Trigonal Cd2Zn5STe6 from first principles

The starting structure is that of ZnTe (F-43m), with 2/7 of the Zn replaced by Cd and 1/7 of the Te replaced by S in one ordered arrangement.

PBE: plane-wave DFT (Quantum ESPRESSO), gave the structure
PET-OMat-S: machine-learned potential, relaxed for itself

Computing times, on virtual CPUs of a shared server
Method | k-points | One run
PBE (Quantum ESPRESSO) | 6×6×6 | 3.8 min on 16 CPUs
PET-OMat-S | n/a | under 1 s on 1 CPU
One run is the wall time to compute the 14-atom cell from scratch, at fixed geometry with those k-points, plus any analysis of its bands, orbitals and charges, which differs between methods.

The formation energy's elemental references include the S8 molecule.

The crystal is trigonal (R3m). Its primitive cell in extended XYZ format, in Å:
14
Lattice="2.1916 3.796 0 -2.1916 3.796 0 0 -2.5307 25.1912" pbc="T T T"
S 0 0 18.953
Zn 0 2.531 23.083
Zn 0 5.061 19.535
Zn 0 0 16.599
Zn 0 2.531 13.028
Zn 0 2.531 1.444
Cd 0 5.061 9.305
Cd 0 0 5.288
Te 0 5.061 22.201
Te 0 2.531 15.694
Te 0 5.061 12.138
Te 0 0 8.113
Te 0 2.531 4.103
Te 0 5.061 0.559

Cd has 4 Te at 2.79 to 2.83 Å.

At 0 K, PET-OMat-S finds no imaginary vibration in a supercell of 56 atoms.

Method | Formation energy (eV/atom) | Bulk modulus (GPa)
PBE | −0.449 | n/a
PET-OMat-S | −0.465 | 40